Relaxed structures: La2Mn2CGe2

Films of La2Mn2CGe2 with (010) faces were cut to different thicknesses. Each has the bulk's composition, and bare surfaces. Indices refer to the conventional cell of the ordered crystal (C2/m). The in-plane lattice was held at the bulk's, and all atoms relaxed.

The (010) surface of La2Mn2CGe2 (C2/m), 4.1 Å film, spin-polarized, relaxed in PBEsol:
14
Lattice="8.5526 0.0008 0 -0.1344 7.2338 0 0 0 15.0378" pbc="T T F"
Ge 3.004 0.315 6.453
La 7.855 1.799 6.504
La 0.563 5.436 6.504
Ge 5.414 6.92 6.453
Mn 2.672 2.679 6.786
Mn 5.746 4.556 6.786
C 4.209 3.617 6.979
C 0 0 8.059
Mn 1.537 0.938 8.252
Mn 6.881 6.296 8.252
La 4.906 1.819 8.534
La 3.512 5.415 8.534
Ge 1.205 3.302 8.585
Ge 7.213 3.932 8.585

The (010) surface of La2Mn2CGe2 (C2/m), 4.1 Å film, spin-polarized, relaxed in r2SCAN (doubtful):
14
Lattice="8.7796 -0.062 0 -0.1911 7.2932 0 0 0 15.0378" pbc="T T F"
La 8.098 1.659 6.466
Mn 2.696 2.736 6.485
Mn 5.892 4.495 6.485
La 0.49 5.572 6.466
Ge 3.076 0.251 6.57
Ge 5.513 6.98 6.57
C 4.294 3.616 7.027
C 0 0 8.011
Ge 1.219 3.365 8.468
Ge 7.37 3.866 8.468
Mn 1.598 0.879 8.553
La 4.976 1.894 8.572
La 3.613 5.337 8.572
Mn 6.991 6.352 8.553

The (010) surface of La2Mn2CGe2 (C2/m), 6.1 Å film, spin-polarized, relaxed in PBEsol:
21
Lattice="8.5526 0.0008 0 -0.1344 7.2338 0 0 0 17.0756" pbc="T T F"
Ge 2.749 0.463 6.523
Ge 5.669 6.772 6.523
La 8.018 1.656 6.592
La 0.4 5.578 6.592
Mn 2.602 2.828 6.658
C 4.209 3.617 6.704
Mn 5.816 4.406 6.658
C 0 0 8.538
Mn 1.563 0.93 8.538
La 4.852 1.829 8.538
Ge 1.218 3.347 8.538
Ge 7.2 3.888 8.538
La 3.566 5.405 8.538
Mn 6.856 6.305 8.538
Mn 2.602 2.828 10.417
C 4.209 3.617 10.372
Mn 5.816 4.406 10.417
La 8.018 1.656 10.484
La 0.4 5.578 10.484
Ge 2.749 0.463 10.552
Ge 5.669 6.772 10.552

The (010) surface of La2Mn2CGe2 (C2/m), 6.1 Å film, spin-polarized, relaxed in r2SCAN (doubtful):
21
Lattice="8.7796 -0.062 0 -0.1911 7.2932 0 0 0 17.0756" pbc="T T F"
Ge 2.744 0.46 6.318
Ge 5.844 6.772 6.318
La 8.2 1.593 6.526
Mn 2.621 2.895 6.463
Mn 5.968 4.337 6.463
La 0.389 5.638 6.526
C 4.294 3.616 6.732
C 0 0 8.538
Mn 1.72 0.818 8.538
La 4.89 1.768 8.538
Ge 1.256 3.394 8.538
Ge 7.332 3.837 8.538
La 3.699 5.463 8.538
Mn 6.868 6.413 8.538
C 4.294 3.616 10.344
La 8.2 1.593 10.55
La 0.389 5.638 10.55
Mn 2.621 2.895 10.613
Mn 5.968 4.337 10.613
Ge 2.744 0.46 10.758
Ge 5.844 6.772 10.758

The (010) surface of La2Mn2CGe2 (C2/m), 8.2 Å film, spin-polarized, relaxed in PBEsol:
28
Lattice="8.5526 0.0008 0 -0.1344 7.2338 0 0 0 19.1135" pbc="T T F"
Ge 2.749 0.421 6.542
Ge 5.669 6.814 6.542
La 8.014 1.672 6.648
Mn 2.595 2.809 6.613
C 4.209 3.617 6.587
Mn 5.824 4.426 6.613
La 0.404 5.563 6.648
La 4.825 1.909 8.497
La 3.593 5.325 8.497
C 0 0 8.576
Mn 1.599 0.859 8.579
Ge 1.303 3.233 8.611
Ge 7.115 4.001 8.611
Mn 6.819 6.375 8.579
Ge 2.906 0.384 10.503
Mn 2.61 2.758 10.535
C 4.209 3.617 10.537
Mn 5.808 4.477 10.535
Ge 5.512 6.851 10.503
La 7.937 1.709 10.616
La 0.481 5.526 10.616
C 0 0 12.526
Mn 1.614 0.809 12.501
La 4.748 1.946 12.466
La 3.671 5.288 12.466
Mn 6.804 6.426 12.501
Ge 1.46 3.197 12.571
Ge 6.958 4.038 12.571

The (010) surface of La2Mn2CGe2 (C2/m), 8.2 Å film, spin-polarized, relaxed in r2SCAN (doubtful):
28
Lattice="8.7796 -0.062 0 -0.1911 7.2932 0 0 0 19.1135" pbc="T T F"
Ge 2.631 0.455 6.37
Mn 2.598 2.893 6.359
Mn 5.99 4.338 6.359
Ge 5.957 6.776 6.37
La 8.251 1.627 6.497
La 0.338 5.605 6.497
C 4.294 3.616 6.61
La 4.896 1.822 8.371
La 3.692 5.409 8.371
Ge 1.283 3.356 8.499
Ge 7.306 3.875 8.499
C 0 0 8.556
Mn 1.664 0.836 8.61
Mn 6.925 6.395 8.61
Mn 2.63 2.78 10.503
Mn 5.958 4.451 10.503
Ge 3.011 0.259 10.614
C 4.294 3.616 10.557
Ge 5.577 6.972 10.614
La 8.177 1.732 10.743
La 0.411 5.499 10.743
C 0 0 12.504
La 4.823 1.927 12.617
La 3.765 5.304 12.617
Ge 1.663 3.16 12.743
Ge 6.926 4.071 12.743
Mn 1.696 0.723 12.754
Mn 6.892 6.508 12.754

The (010) surface of La2Mn2CGe2 (C2/m), 10.2 Å film, spin-polarized, relaxed in PBEsol (doubtful):
35
Lattice="8.5526 0.0008 0 -0.1344 7.2338 0 0 0 21.1513" pbc="T T F"
Ge 2.822 0.396 6.509
Ge 5.596 6.839 6.509
La 7.983 1.692 6.612
Mn 2.622 2.784 6.638
Mn 5.796 4.45 6.638
La 0.435 5.542 6.612
C 4.209 3.617 6.724
C 0 0 8.484
Mn 1.591 0.876 8.487
Mn 6.827 6.359 8.487
La 4.814 1.872 8.594
Ge 1.296 3.274 8.587
Ge 7.122 3.96 8.587
La 3.605 5.362 8.594
Ge 2.71 0.488 10.576
La 8.026 1.646 10.576
Mn 2.559 2.855 10.576
C 4.209 3.617 10.576
Mn 5.859 4.379 10.576
La 0.392 5.589 10.576
Ge 5.708 6.746 10.576
La 4.814 1.872 12.557
Ge 1.296 3.274 12.565
Ge 7.122 3.96 12.565
La 3.605 5.362 12.557
C 0 0 12.667
Mn 1.591 0.876 12.665
Mn 6.827 6.359 12.665
C 4.209 3.617 14.427
La 7.983 1.692 14.54
Mn 2.622 2.784 14.513
Mn 5.796 4.45 14.513
La 0.435 5.542 14.54
Ge 2.822 0.396 14.642
Ge 5.596 6.839 14.642

The (010) surface of La2Mn2CGe2 (C2/m), 10.2 Å film, spin-polarized, relaxed in r2SCAN (doubtful):
35
Lattice="8.7796 -0.062 0 -0.1911 7.2932 0 0 0 21.1513" pbc="T T F"
Ge 2.712 0.438 6.284
Mn 2.611 2.875 6.342
Mn 5.977 4.356 6.342
Ge 5.877 6.793 6.284
La 8.223 1.622 6.454
La 0.366 5.609 6.454
C 4.294 3.616 6.593
C 0 0 8.426
La 4.893 1.823 8.381
La 3.696 5.408 8.381
Mn 1.697 0.826 8.504
Ge 1.286 3.356 8.468
Ge 7.303 3.875 8.468
Mn 6.892 6.405 8.504
Ge 3.008 0.325 10.576
La 8.142 1.625 10.576
Mn 2.593 2.846 10.576
C 4.294 3.616 10.576
Mn 5.996 4.386 10.576
La 0.447 5.606 10.576
Ge 5.581 6.906 10.576
Mn 1.697 0.826 12.647
Mn 6.892 6.405 12.647
C 0 0 12.725
Ge 1.286 3.356 12.684
Ge 7.303 3.875 12.684
La 4.893 1.823 12.771
La 3.696 5.408 12.771
C 4.294 3.616 14.558
La 8.223 1.622 14.697
La 0.366 5.609 14.697
Mn 2.611 2.875 14.809
Mn 5.977 4.356 14.809
Ge 2.712 0.438 14.868
Ge 5.877 6.793 14.868
